Relaxed structures from a DFT study of B on S's site in CdS (F-43m)

They can include metastable forms and reference structures, such as a clean host or a free molecule. Learned potentials proposed many of the starting structures, and made any amorphous part.

A periodic cell (BCd27S26, charge +1), relaxed in HSE06:
54
Lattice="-8.8163 0 8.8163 0 8.8163 8.8163 -8.8163 8.8163 0" pbc="T T T"
Cd -3.008 5.886 2.939
Cd -3 0.091 2.984
Cd -8.89 6.04 2.965
S -10.305 10.462 4.327
S -4.505 4.493 4.419
S -7.382 7.439 4.439
Cd -0.367 5.462 5.429
Cd -8.899 8.941 5.788
Cd -5.99 11.647 5.761
Cd -8.922 3.013 5.912
Cd -2.999 3.039 5.873
Cd -5.974 5.945 5.944
Cd -5.778 0.193 5.967
Cd -2.974 8.829 5.981
S -10.302 7.415 7.252
S -7.431 4.438 7.389
S -4.478 7.384 7.403
S -7.438 10.324 7.353
S -10.319 13.297 7.395
S -13.296 10.532 7.479
S -15.629 7.903 8.3
Cd -11.637 9.03 8.625
Cd -5.994 14.203 8.683
Cd -8.92 5.945 8.802
Cd -5.955 8.886 8.836
Cd -2.983 11.764 8.799
Cd -2.977 6.002 8.891
Cd -8.897 11.757 8.851
Cd -6.252 2.92 9.079
Cd -8.73 0.628 9.309
S -12.997 7.02 9.705
B -14.501 8.054 9.733
S -10.358 4.441 10.266
S -7.422 7.384 10.282
S -10.347 10.311 10.344
S -4.489 10.345 10.308
S -13.322 13.245 10.278
S -10.286 16.347 10.292
S -7.469 13.205 10.375
Cd -8.663 2.751 11.311
Cd -5.922 5.958 11.735
Cd -14.802 8.958 11.73
Cd -8.829 8.855 11.774
Cd -5.954 11.748 11.835
Cd -11.847 11.829 11.773
S -16.215 13.102 13.026
S -10.366 7.376 13.21
S -13.232 10.234 13.207
S -10.332 13.284 13.2
S -7.413 10.276 13.336
S -13.331 16.24 13.278
Cd -11.81 14.752 14.666
S -13.263 13.086 15.968
S -10.279 10.281 16.217

A periodic cell (BCd27S26, net moment 3 μB), relaxed in HSE06:
54
Lattice="-8.8163 0 8.8163 0 8.8163 8.8163 -8.8163 8.8163 0" pbc="T T T"
Cd -5.871 2.945 2.93
Cd -8.819 5.883 2.939
Cd -11.74 8.822 2.941
S -4.409 4.408 4.407
S -7.345 7.36 4.392
S -10.263 10.292 4.399
Cd -8.816 2.943 5.877
Cd -2.938 2.951 5.876
Cd -11.754 5.883 5.876
Cd -5.879 5.888 5.874
Cd -8.813 8.822 5.884
S -4.407 7.347 7.345
S -10.28 13.225 7.346
S -7.336 4.388 7.357
S -10.284 7.341 7.352
S -13.243 10.293 7.355
S -7.342 10.285 7.354
Cd -11.729 2.943 8.817
Cd -14.687 5.883 8.812
Cd -8.813 5.872 8.816
Cd -2.936 5.888 8.811
Cd -11.768 8.821 8.811
Cd -5.869 8.826 8.824
Cd -8.817 11.761 8.821
Cd -17.548 8.892 8.891
Cd -14.778 11.676 8.891
S -10.261 4.389 10.305
S -7.344 7.344 10.285
S -13.241 7.359 10.295
B -16.162 10.297 10.285
S -10.294 10.284 10.282
S -4.393 10.285 10.288
S -13.243 13.206 10.267
S -7.343 13.225 10.286
S -10.262 16.178 10.277
Cd -8.818 8.827 11.745
Cd -14.773 8.891 11.678
Cd -17.543 11.675 11.679
Cd -11.753 5.886 11.758
Cd -5.877 5.876 11.752
Cd -11.774 11.761 11.754
S -10.281 7.347 13.224
S -13.243 10.271 13.208
S -7.344 10.287 13.216
S -16.167 13.205 13.213
S -10.288 13.217 13.222
S -13.22 16.16 13.219
Cd -8.81 5.889 14.694
Cd -11.752 8.825 14.693
Cd -5.878 8.824 14.682
Cd -14.688 11.761 14.693
S -10.259 10.271 16.179
S -13.213 13.215 16.169
S -16.159 16.178 16.179

A periodic cell (BCd27S26, charge -1, net moment 2 μB), relaxed in HSE06:
54
Lattice="-8.8163 0 8.8163 0 8.8163 8.8163 -8.8163 8.8163 0" pbc="T T T"
Cd -5.876 2.959 2.937
Cd -8.799 5.98 2.921
S -4.39 4.392 4.418
S -7.3 7.362 4.428
S -10.266 10.268 4.409
Cd -8.834 2.97 5.864
Cd -11.751 5.896 5.882
Cd -5.876 5.87 5.881
Cd -8.796 8.799 5.881
Cd -2.926 8.772 5.889
Cd -11.744 11.739 5.887
S -7.339 4.387 7.35
S -10.277 7.341 7.376
S -4.401 7.316 7.37
S -13.228 10.271 7.362
S -7.336 10.289 7.361
S -10.282 13.213 7.355
Cd -11.739 2.966 8.817
Cd -8.815 5.843 8.831
Cd -14.695 5.981 8.848
Cd -5.866 8.818 8.821
Cd -8.801 11.775 8.833
Cd -8.681 0.324 8.851
Cd -11.775 8.804 8.856
Cd -14.865 11.583 8.892
Cd -11.74 14.689 8.859
S -13.261 13.165 10.249
S -10.242 16.225 10.218
S -10.238 4.353 10.333
S -7.339 7.335 10.292
B -16.14 10.203 10.307
S -10.276 10.289 10.298
S -4.401 10.291 10.29
S -7.336 13.251 10.294
S -13.241 7.395 10.37
Cd -11.75 5.871 11.736
Cd -14.807 9.114 11.743
Cd -17.466 11.585 11.68
Cd -14.683 14.659 11.75
Cd -11.723 17.622 11.729
Cd -8.811 8.818 11.764
Cd -11.763 11.78 11.767
S -10.268 7.316 13.223
S -7.34 10.291 13.226
S -16.158 13.2 13.23
S -10.269 13.275 13.196
S -13.22 16.16 13.207
S -13.156 10.306 13.299
Cd -14.661 11.781 14.715
Cd -17.608 14.691 14.71
Cd -14.697 17.622 14.702
S -10.331 10.315 16.11
S -13.229 13.274 16.204
S -16.191 16.194 16.171

A periodic cell (BCd27S26, charge -2, net moment 1 μB), relaxed in HSE06:
54
Lattice="-8.8163 0 8.8163 0 8.8163 8.8163 -8.8163 8.8163 0" pbc="T T T"
Cd -5.864 2.939 2.939
Cd -11.637 8.842 2.919
Cd -6.215 8.926 2.851
S -4.382 4.385 4.406
S -10.212 10.353 4.367
S -7.388 7.265 4.474
Cd -8.841 8.83 5.847
Cd -11.748 5.877 5.883
Cd -5.84 5.872 5.873
Cd -0.024 5.87 5.872
Cd -14.662 8.831 5.917
Cd -11.752 11.692 5.875
S -7.391 4.47 7.291
S -10.3 13.202 7.345
S -4.389 7.337 7.351
S -10.327 7.388 7.369
S -7.341 10.279 7.351
S -13.287 10.356 7.391
Cd -11.632 2.91 8.835
Cd -14.649 5.887 8.821
Cd -8.852 5.891 8.813
Cd -11.866 8.844 8.839
Cd -5.858 8.819 8.813
Cd -8.821 11.759 8.817
Cd -11.756 14.685 8.849
Cd -17.292 8.916 8.91
Cd -6.29 2.893 8.99
S -13.274 13.209 10.241
S -10.251 16.152 10.236
S -10.218 4.389 10.338
S -13.251 7.339 10.34
S -7.337 7.351 10.29
B -16.16 10.213 10.282
S -10.302 10.281 10.289
S -4.379 10.279 10.289
S -7.341 13.211 10.289
Cd -17.208 11.704 11.587
Cd -11.745 5.868 11.714
Cd -11.86 11.734 11.745
Cd -8.823 8.822 11.761
Cd -14.638 14.713 11.767
Cd -8.854 14.701 11.755
S -10.292 7.335 13.218
S -13.257 10.216 13.221
S -7.337 10.278 13.227
S -10.325 13.182 13.207
S -13.166 16.207 13.217
S -16.097 13.283 13.284
Cd -11.746 8.858 14.693
Cd -14.643 11.746 14.685
Cd -8.847 11.743 14.716
S -16.113 16.077 16.1
S -10.236 10.211 16.173
S -13.164 13.182 16.199

A periodic cell (BCd27S26, charge -3), relaxed in HSE06:
54
Lattice="-8.8163 0 8.8163 0 8.8163 8.8163 -8.8163 8.8163 0" pbc="T T T"
Cd -5.869 2.955 2.945
Cd -8.835 5.912 2.96
Cd -11.709 8.81 2.951
S -4.406 4.425 4.406
S -7.342 7.332 4.41
S -10.318 10.293 4.442
Cd -8.825 8.809 5.827
Cd -2.938 2.954 5.873
Cd -5.904 5.907 5.87
Cd -14.681 8.811 5.925
Cd -8.809 2.933 5.958
S -7.301 4.425 7.327
S -4.397 7.359 7.334
S -13.184 10.292 7.311
S -7.35 10.282 7.345
S -10.283 13.241 7.345
S -10.27 7.324 7.355
Cd -11.677 2.934 8.818
Cd -8.808 5.804 8.82
Cd -14.671 5.913 8.793
Cd -2.934 5.91 8.833
Cd -11.797 8.808 8.801
Cd -5.869 8.817 8.809
Cd -8.822 11.772 8.808
Cd -14.874 11.556 9.01
Cd -17.382 9.02 9.071
S -10.307 4.427 10.324
S -13.214 7.331 10.283
S -7.343 7.34 10.288
S -10.284 10.281 10.279
S -4.403 10.28 10.294
B -16.168 10.366 10.275
S -13.192 13.248 10.254
S -7.343 13.224 10.286
S -10.295 16.143 10.287
Cd -14.95 9.029 11.487
Cd -17.439 11.558 11.559
Cd -11.76 5.909 11.728
Cd -8.821 8.817 11.762
Cd -11.823 11.755 11.758
Cd -14.693 14.626 11.752
S -10.295 7.358 13.233
S -13.241 10.244 13.202
S -7.336 10.281 13.227
S -16.195 13.245 13.248
S -10.278 13.182 13.233
S -13.229 16.144 13.22
Cd -14.69 11.754 14.618
Cd -8.791 5.909 14.695
Cd -11.755 8.904 14.69
Cd -11.751 14.681 14.694
S -10.266 10.239 16.183
S -13.217 13.182 16.163
S -16.16 16.145 16.154

A periodic cell (BCd27S26, charge -1), relaxed in HSE06:
54
Lattice="-8.8163 0 8.8163 0 8.8163 8.8163 -8.8163 8.8163 0" pbc="T T T"
Cd -6.291 8.849 2.949
Cd -11.603 8.868 2.89
S -10.143 10.388 4.324
S -4.38 4.37 4.403
S -7.438 7.228 4.514
Cd -5.836 0.031 5.866
Cd -11.753 5.899 5.875
Cd -5.817 5.858 5.88
Cd -0.057 5.861 5.875
Cd -8.854 8.848 5.88
Cd -11.755 11.684 5.875
S -7.477 4.506 7.249
S -4.388 7.33 7.361
S -10.373 7.427 7.379
S -7.337 10.287 7.357
S -13.366 10.387 7.428
S -10.311 13.187 7.351
Cd -11.597 2.911 8.844
Cd -14.633 5.865 8.833
Cd -8.888 5.945 8.82
Cd -5.851 8.829 8.817
Cd -17.202 8.858 8.801
Cd -8.824 11.749 8.829
Cd -6.417 2.958 8.905
Cd -11.904 8.869 8.86
Cd -11.757 14.678 8.861
S -13.347 13.179 10.207
S -10.2 16.19 10.196
S -7.343 7.365 10.286
B -16.162 10.169 10.295
S -10.327 10.288 10.293
S -4.36 10.289 10.277
S -7.343 13.211 10.286
S -10.161 4.37 10.364
S -13.299 7.368 10.372
Cd -11.749 5.862 11.713
Cd -11.906 11.726 11.727
Cd -5.865 11.748 11.74
Cd -17.093 11.784 11.658
Cd -8.872 14.682 11.734
Cd -14.618 14.76 11.748
Cd -8.838 8.828 11.753
S -10.3 7.332 13.213
S -13.298 10.196 13.213
S -7.351 10.288 13.212
S -10.376 13.19 13.171
S -13.132 16.243 13.19
S -16.028 13.325 13.323
Cd -11.753 8.843 14.696
Cd -14.609 11.748 14.731
Cd -8.896 11.745 14.654
S -16.063 16.047 16.056
S -10.202 10.195 16.179
S -13.123 13.192 16.217

A periodic cell (BCd27S26, net moment 1 μB), relaxed in HSE06:
54
Lattice="-8.8163 0 8.8163 0 8.8163 8.8163 -8.8163 8.8163 0" pbc="T T T"
Cd -2.9 0.056 2.928
S -4.391 4.38 4.335
S -7.341 7.379 4.32
S -10.214 10.295 4.395
Cd -2.977 2.912 5.838
Cd -5.904 5.831 5.763
Cd -11.75 5.909 5.876
Cd -0.162 6.028 5.937
Cd -8.824 8.773 5.874
Cd -5.98 12.004 6.162
S -7.343 4.365 7.261
S -4.503 7.401 7.258
S -13.269 10.229 7.275
S -10.255 7.305 7.383
S -7.399 10.285 7.382
S -10.399 13.244 7.389
Cd -2.602 6.406 8.483
Cd -6.473 2.344 8.679
Cd -8.534 0.44 8.831
Cd -8.813 5.748 8.82
Cd -14.715 5.948 8.784
Cd -11.835 8.78 8.771
Cd -8.871 11.776 8.824
Cd -11.596 2.945 8.869
Cd -5.912 8.852 8.854
S -10.32 10.24 10.249
S -7.357 13.226 10.238
S -10.119 16.385 10.212
S -13.238 7.322 10.308
S -7.326 7.27 10.267
S -4.378 10.291 10.256
S -10.036 4.202 10.426
S -13.958 12.342 10.698
Cd -15.104 8.841 11.28
Cd -11.669 5.758 11.635
Cd -8.81 8.776 11.705
Cd -5.892 11.747 11.702
Cd -8.799 14.744 11.673
B -14.619 10.993 11.823
Cd -11.627 11.758 11.75
Cd -14.818 14.594 11.834
Cd -17.048 11.4 11.928
S -10.273 13.304 13.145
S -13.19 16.091 13.105
S -10.406 7.392 13.155
S -7.353 10.252 13.162
S -13.404 10.655 13.289
S -16.278 13.359 13.463
Cd -11.905 8.888 14.548
Cd -5.877 8.73 14.601
Cd -8.844 11.76 14.612
S -10.37 10.281 16.011
S -16.2 16.198 16.148
S -13.111 13.292 16.297

A periodic cell (BCd27S26, charge +3), relaxed in DD-RSH-CAM:
54
Lattice="-8.8163 0 8.8163 0 8.8163 8.8163 -8.8163 8.8163 0" pbc="T T T"
Cd -5.903 5.894 0.045
Cd -5.895 2.946 2.949
Cd -8.791 5.894 2.941
Cd -3.235 6.197 3.139
Cd -11.682 8.813 3.078
S -7.369 7.483 4.334
S -4.399 4.401 4.443
S -10.18 10.345 4.395
Cd -5.696 6.199 5.61
Cd -3.167 8.668 5.671
Cd -8.822 8.872 5.941
Cd -11.714 11.731 5.943
Cd -5.883 11.781 5.945
Cd -8.813 14.566 5.858
Cd -11.685 5.875 5.972
Cd -14.581 8.812 5.975
S -10.225 7.341 7.431
S -4.396 7.342 7.407
S -7.318 10.283 7.403
S -10.268 13.195 7.39
S -13.263 10.345 7.477
S -7.645 3.915 7.78
B -9.137 3.185 8.521
Cd -11.715 8.872 8.832
Cd -11.796 14.568 8.848
Cd -8.878 17.324 8.779
Cd -8.719 6.084 8.937
Cd -5.911 8.827 8.876
Cd -8.793 11.748 8.863
Cd -3.269 11.717 8.944
Cd -14.743 11.292 9.378
S -9.877 3.916 10.014
S -13.325 7.483 10.285
S -10.254 10.282 10.337
S -13.268 13.145 10.325
S -7.332 13.229 10.324
S -10.349 16.118 10.322
S -7.229 7.318 10.427
S -4.432 10.178 10.429
Cd -14.908 9.133 11.565
Cd -8.782 8.825 11.745
Cd -17.095 11.291 11.729
Cd -11.709 11.781 11.774
Cd -14.58 14.646 11.893
S -7.232 10.177 13.225
S -13.249 10.337 13.221
S -16.149 13.145 13.204
S -10.252 7.339 13.256
S -10.251 13.253 13.255
S -13.142 16.14 13.332
Cd -8.716 11.714 14.391
S -16.156 16.117 16.121
S -13.219 13.254 16.221
S -9.978 10.595 16.498

A periodic cell (BCd27S26, charge +2, net moment 1 μB), relaxed in DD-RSH-CAM:
54
Lattice="-8.8163 0 8.8163 0 8.8163 8.8163 -8.8163 8.8163 0" pbc="T T T"
Cd -5.951 5.989 0.046
Cd -5.9 2.968 2.938
Cd -8.795 6 2.881
Cd -11.684 8.816 3.024
Cd -3.241 6.229 3.205
S -7.339 7.494 4.357
S -4.403 4.4 4.458
S -10.194 10.285 4.455
Cd -5.664 6.218 5.634
Cd -11.701 5.898 5.946
Cd -2.999 8.783 5.856
Cd -8.792 14.648 5.936
Cd -14.627 8.806 5.956
Cd -8.814 8.823 5.997
Cd -11.708 11.73 5.964
Cd -5.872 11.794 5.951
S -4.382 7.361 7.421
S -7.314 10.286 7.421
S -10.264 13.212 7.406
S -10.193 7.255 7.467
S -13.216 10.273 7.466
S -7.666 3.673 7.737
B -9.089 2.735 8.522
Cd -11.673 8.814 8.849
Cd -8.736 5.794 8.903
Cd -5.944 8.786 8.895
Cd -3.312 11.725 8.858
Cd -8.791 11.764 8.875
Cd -11.73 14.651 8.881
Cd -17.473 9.009 8.966
Cd -14.733 11.259 9.342
S -9.863 3.646 9.968
S -10.251 16.273 10.234
S -13.318 7.497 10.33
S -10.248 10.28 10.345
S -13.254 13.156 10.296
S -7.335 13.263 10.324
S -7.31 7.22 10.351
S -4.463 10.197 10.395
Cd -14.859 9.196 11.631
Cd -8.782 8.773 11.716
Cd -17.122 11.278 11.777
Cd -11.729 11.786 11.778
Cd -14.61 14.631 11.863
S -7.26 10.183 13.176
S -16.168 13.168 13.243
S -10.264 13.338 13.168
S -10.252 7.359 13.288
S -13.185 10.339 13.299
S -13.168 16.153 13.29
Cd -8.795 11.731 14.302
S -10.259 10.577 16.185
S -13.278 13.338 16.219
S -16.222 16.254 16.207

A periodic cell (BCd27S26, charge +1), relaxed in DD-RSH-CAM:
54
Lattice="-8.8163 0 8.8163 0 8.8163 8.8163 -8.8163 8.8163 0" pbc="T T T"
Cd -3.015 5.893 2.935
Cd -2.999 0.092 2.985
Cd -8.888 6.038 2.963
S -10.307 10.468 4.329
S -4.506 4.495 4.42
S -7.38 7.441 4.437
Cd -0.359 5.471 5.437
Cd -8.897 8.942 5.787
Cd -5.986 11.642 5.759
Cd -8.92 3.013 5.911
Cd -3.003 3.041 5.878
Cd -5.974 5.944 5.946
Cd -2.972 8.827 5.981
Cd -14.6 9.002 5.976
S -10.299 7.415 7.25
S -7.428 4.435 7.392
S -4.478 7.384 7.403
S -7.439 10.326 7.354
S -10.318 13.299 7.397
S -13.297 10.532 7.482
S -15.634 7.892 8.291
Cd -11.637 9.027 8.626
Cd -5.996 14.2 8.673
Cd -8.918 5.944 8.801
Cd -5.955 8.886 8.836
Cd -2.98 11.762 8.799
Cd -2.976 5.999 8.89
Cd -8.899 11.757 8.855
Cd -6.244 2.916 9.078
Cd -8.734 0.611 9.302
S -13.004 7.019 9.694
B -14.506 8.053 9.721
S -10.361 4.445 10.269
S -7.422 7.385 10.282
S -10.348 10.31 10.347
S -4.488 10.346 10.309
S -13.321 13.245 10.275
S -10.287 16.346 10.291
S -7.468 13.204 10.376
Cd -8.673 2.763 11.327
Cd -5.918 5.959 11.735
Cd -14.815 8.97 11.73
Cd -8.829 8.854 11.776
Cd -5.955 11.748 11.838
Cd -11.845 11.83 11.772
S -16.209 13.109 13.033
S -10.367 7.377 13.209
S -13.228 10.231 13.203
S -10.33 13.286 13.199
S -7.412 10.275 13.339
S -13.331 16.244 13.279
Cd -11.81 14.752 14.667
S -13.257 13.08 15.964
S -10.275 10.278 16.217

A periodic cell (BCd27S26, net moment 3 μB), relaxed in DD-RSH-CAM:
54
Lattice="-8.8163 0 8.8163 0 8.8163 8.8163 -8.8163 8.8163 0" pbc="T T T"
Cd -5.871 2.945 2.93
Cd -8.819 5.881 2.939
Cd -11.741 8.822 2.941
S -4.409 4.409 4.407
S -7.345 7.359 4.393
S -10.264 10.291 4.4
Cd -8.816 2.943 5.875
Cd -2.938 2.951 5.876
Cd -11.754 5.883 5.876
Cd -5.878 5.887 5.874
Cd -8.813 8.821 5.885
S -4.407 7.347 7.345
S -10.28 13.225 7.346
S -7.338 4.389 7.355
S -10.285 7.341 7.351
S -13.242 10.292 7.354
S -7.342 10.285 7.354
Cd -11.73 2.942 8.817
Cd -14.686 5.881 8.813
Cd -8.813 5.873 8.816
Cd -2.936 5.887 8.811
Cd -11.768 8.821 8.811
Cd -5.869 8.825 8.823
Cd -8.817 11.761 8.821
Cd -17.556 8.884 8.883
Cd -14.77 11.684 8.883
S -10.262 4.391 10.303
S -7.344 7.345 10.284
S -13.24 7.358 10.295
B -16.162 10.297 10.285
S -10.294 10.284 10.282
S -4.393 10.285 10.288
S -13.241 13.208 10.268
S -7.343 13.225 10.286
S -10.264 16.177 10.278
Cd -8.819 8.826 11.746
Cd -14.765 8.883 11.687
Cd -17.552 11.683 11.687
Cd -11.753 5.886 11.759
Cd -5.876 5.876 11.752
Cd -11.772 11.761 11.754
S -10.281 7.348 13.224
S -13.242 10.272 13.21
S -7.344 10.287 13.215
S -16.165 13.207 13.215
S -10.288 13.217 13.222
S -13.22 16.16 13.219
Cd -8.811 5.889 14.694
Cd -11.752 8.823 14.693
Cd -5.878 8.823 14.682
Cd -14.687 11.761 14.694
S -10.26 10.272 16.177
S -13.213 13.216 16.169
S -16.158 16.177 16.177

A periodic cell (BCd27S26, charge -1, net moment 2 μB), relaxed in DD-RSH-CAM:
54
Lattice="-8.8163 0 8.8163 0 8.8163 8.8163 -8.8163 8.8163 0" pbc="T T T"
Cd -5.875 2.959 2.938
Cd -8.799 5.98 2.919
S -4.389 4.391 4.418
S -7.301 7.36 4.429
S -10.267 10.269 4.409
Cd -8.834 2.97 5.862
Cd -11.751 5.896 5.882
Cd -5.873 5.869 5.881
Cd -8.796 8.8 5.882
Cd -2.926 8.768 5.889
Cd -11.744 11.74 5.887
S -7.34 4.39 7.348
S -10.278 7.342 7.377
S -4.402 7.315 7.372
S -13.227 10.272 7.361
S -7.337 10.289 7.361
S -10.282 13.213 7.356
Cd -8.688 0.317 8.841
Cd -11.741 2.966 8.818
Cd -8.815 5.843 8.832
Cd -14.696 5.98 8.85
Cd -5.865 8.818 8.821
Cd -8.802 11.774 8.833
Cd -11.775 8.804 8.856
Cd -14.862 11.587 8.886
Cd -11.74 14.688 8.858
S -13.262 13.165 10.247
S -10.241 16.226 10.216
S -10.239 4.353 10.333
S -7.339 7.336 10.292
B -16.139 10.199 10.309
S -10.276 10.29 10.297
S -4.402 10.291 10.29
S -7.337 13.25 10.294
S -13.241 7.395 10.371
Cd -11.751 5.87 11.738
Cd -17.471 11.591 11.687
Cd -14.683 14.659 11.749
Cd -11.723 17.623 11.729
Cd -8.811 8.818 11.764
Cd -14.798 9.104 11.754
Cd -11.762 11.78 11.766
S -10.268 7.316 13.222
S -7.34 10.292 13.226
S -16.157 13.202 13.232
S -10.268 13.277 13.195
S -13.22 16.16 13.207
S -13.151 10.31 13.304
Cd -14.662 11.782 14.716
Cd -17.61 14.691 14.71
Cd -14.697 17.622 14.701
S -10.335 10.318 16.106
S -13.23 13.276 16.205
S -16.191 16.193 16.169

A periodic cell (BCd27S26, charge -2, net moment 1 μB), relaxed in DD-RSH-CAM:
54
Lattice="-8.8163 0 8.8163 0 8.8163 8.8163 -8.8163 8.8163 0" pbc="T T T"
Cd -5.864 2.939 2.939
Cd -11.636 8.844 2.918
Cd -6.208 8.918 2.858
S -4.381 4.384 4.405
S -10.211 10.357 4.366
S -7.39 7.261 4.477
Cd -8.842 8.832 5.847
Cd -11.748 5.878 5.883
Cd -5.837 5.871 5.873
Cd -0.027 5.869 5.872
Cd -14.662 8.833 5.917
Cd -11.752 11.693 5.875
S -7.392 4.474 7.288
S -10.301 13.201 7.345
S -4.388 7.338 7.352
S -10.328 7.39 7.37
S -7.341 10.28 7.352
S -13.288 10.36 7.391
Cd -11.631 2.909 8.838
Cd -14.65 5.885 8.822
Cd -8.852 5.892 8.813
Cd -11.867 8.847 8.841
Cd -5.858 8.818 8.813
Cd -8.821 11.758 8.816
Cd -11.755 14.684 8.846
Cd -17.298 8.908 8.902
Cd -6.286 2.897 8.984
S -13.273 13.211 10.238
S -10.251 16.152 10.235
S -10.219 4.391 10.34
S -13.251 7.339 10.341
S -7.338 7.351 10.29
B -16.16 10.21 10.282
S -10.301 10.282 10.289
S -4.38 10.28 10.289
S -7.341 13.211 10.289
Cd -17.211 11.707 11.593
Cd -11.745 5.867 11.717
Cd -11.861 11.733 11.743
Cd -8.823 8.822 11.761
Cd -14.638 14.714 11.767
Cd -8.853 14.699 11.754
S -10.292 7.336 13.216
S -13.255 10.215 13.223
S -7.337 10.279 13.226
S -10.326 13.181 13.207
S -13.165 16.21 13.217
S -16.095 13.287 13.287
Cd -11.746 8.854 14.693
Cd -14.644 11.746 14.686
Cd -8.845 11.743 14.715
S -16.111 16.074 16.097
S -10.238 10.211 16.171
S -13.163 13.181 16.2

A periodic cell (BCd27S26, charge -3), relaxed in DD-RSH-CAM:
54
Lattice="-8.8163 0 8.8163 0 8.8163 8.8163 -8.8163 8.8163 0" pbc="T T T"
Cd -5.869 2.955 2.945
Cd -11.709 8.811 2.95
Cd -8.834 5.911 2.958
S -4.407 4.425 4.405
S -7.34 7.332 4.41
S -10.321 10.295 4.444
Cd -8.823 8.81 5.827
Cd -2.938 2.959 5.873
Cd -5.9 5.907 5.869
Cd -14.683 8.812 5.925
Cd -8.807 2.931 5.958
S -7.3 4.426 7.325
S -4.397 7.36 7.334
S -13.181 10.294 7.309
S -7.35 10.283 7.346
S -10.282 13.241 7.346
S -10.268 7.324 7.356
Cd -11.677 2.932 8.82
Cd -8.806 5.803 8.822
Cd -14.673 5.912 8.795
Cd -2.934 5.909 8.829
Cd -11.797 8.809 8.803
Cd -5.869 8.816 8.809
Cd -8.821 11.772 8.809
Cd -14.867 11.56 9.003
Cd -17.386 9.015 9.067
S -10.309 4.429 10.326
S -13.214 7.33 10.284
S -7.343 7.341 10.288
S -10.283 10.282 10.279
S -4.405 10.281 10.294
B -16.168 10.369 10.275
S -13.19 13.249 10.252
S -7.343 13.224 10.286
S -10.296 16.142 10.286
Cd -14.946 9.024 11.491
Cd -17.446 11.562 11.567
Cd -11.76 5.909 11.732
Cd -8.821 8.817 11.762
Cd -11.823 11.753 11.756
Cd -14.695 14.625 11.751
S -10.295 7.359 13.233
S -13.24 10.242 13.202
S -7.336 10.282 13.226
S -10.278 13.18 13.233
S -13.23 16.145 13.219
S -16.197 13.247 13.25
Cd -14.692 11.751 14.618
Cd -8.795 5.909 14.695
Cd -11.755 8.901 14.69
Cd -11.751 14.68 14.694
S -10.267 10.237 16.182
S -13.218 13.181 16.164
S -16.162 16.144 16.154

A periodic cell (BCd27S26, charge -1), relaxed in DD-RSH-CAM:
54
Lattice="-8.8163 0 8.8163 0 8.8163 8.8163 -8.8163 8.8163 0" pbc="T T T"
Cd -11.601 8.87 2.889
Cd -6.285 8.837 2.96
S -10.14 10.392 4.32
S -4.378 4.369 4.402
S -7.444 7.222 4.521
Cd -5.834 0.032 5.865
Cd -11.753 5.899 5.875
Cd -5.814 5.856 5.88
Cd -0.06 5.86 5.875
Cd -8.856 8.849 5.881
Cd -11.755 11.681 5.875
S -7.483 4.513 7.243
S -4.387 7.33 7.363
S -10.376 7.429 7.379
S -7.337 10.288 7.357
S -13.369 10.391 7.431
S -10.313 13.185 7.351
Cd -11.596 2.91 8.847
Cd -14.632 5.862 8.834
Cd -8.89 5.947 8.82
Cd -17.207 8.847 8.79
Cd -5.851 8.828 8.817
Cd -8.824 11.749 8.828
Cd -6.416 2.966 8.896
Cd -11.906 8.871 8.861
Cd -11.757 14.677 8.861
S -13.35 13.178 10.205
S -10.199 16.192 10.194
S -7.344 7.365 10.286
B -16.161 10.165 10.295
S -10.326 10.289 10.293
S -4.361 10.29 10.277
S -7.343 13.211 10.286
S -10.159 4.369 10.366
S -13.3 7.369 10.373
Cd -11.75 5.861 11.713
Cd -11.907 11.725 11.724
Cd -5.865 11.748 11.74
Cd -17.094 11.792 11.667
Cd -8.873 14.68 11.734
Cd -14.617 14.762 11.748
Cd -8.838 8.828 11.753
S -10.301 7.333 13.211
S -13.297 10.196 13.213
S -7.35 10.288 13.212
S -10.378 13.19 13.169
S -13.129 16.246 13.189
S -16.023 13.332 13.329
Cd -11.753 8.84 14.696
Cd -14.609 11.748 14.734
Cd -8.896 11.745 14.651
S -16.056 16.041 16.049
S -10.202 10.195 16.178
S -13.121 13.191 16.218

A periodic cell (BCd27S26, net moment 1 μB), relaxed in DD-RSH-CAM:
54
Lattice="-8.8163 0 8.8163 0 8.8163 8.8163 -8.8163 8.8163 0" pbc="T T T"
Cd -2.899 0.057 2.931
S -4.39 4.38 4.335
S -7.337 7.382 4.321
S -10.211 10.297 4.396
Cd -2.974 2.912 5.838
Cd -5.902 5.831 5.763
Cd -11.749 5.907 5.876
Cd -0.163 6.026 5.937
Cd -8.823 8.773 5.875
Cd -5.977 12.002 6.158
S -7.34 4.365 7.262
S -4.506 7.401 7.258
S -13.269 10.231 7.275
S -10.255 7.304 7.385
S -7.398 10.286 7.381
S -10.402 13.245 7.391
Cd -2.616 6.396 8.496
Cd -6.459 2.355 8.682
Cd -8.551 0.435 8.827
Cd -8.81 5.747 8.82
Cd -14.714 5.948 8.787
Cd -11.835 8.78 8.773
Cd -8.872 11.776 8.822
Cd -11.595 2.941 8.869
Cd -5.912 8.851 8.853
S -10.319 10.239 10.248
S -7.357 13.227 10.238
S -10.124 16.381 10.216
S -13.235 7.32 10.311
S -7.326 7.269 10.267
S -4.377 10.291 10.256
S -10.032 4.199 10.426
S -13.952 12.351 10.697
Cd -15.1 8.834 11.279
Cd -11.666 5.755 11.636
Cd -8.811 8.773 11.706
Cd -5.891 11.747 11.702
Cd -11.625 11.759 11.749
Cd -8.797 14.745 11.674
B -14.613 11.001 11.819
Cd -14.817 14.594 11.834
Cd -17.059 11.41 11.913
S -10.269 13.305 13.147
S -13.191 16.092 13.106
S -10.407 7.391 13.155
S -7.353 10.252 13.162
S -13.402 10.656 13.283
S -16.281 13.356 13.46
Cd -11.915 8.888 14.54
Cd -5.878 8.73 14.602
Cd -8.844 11.758 14.614
S -10.375 10.276 16.007
S -16.205 16.201 16.153
S -13.11 13.293 16.3
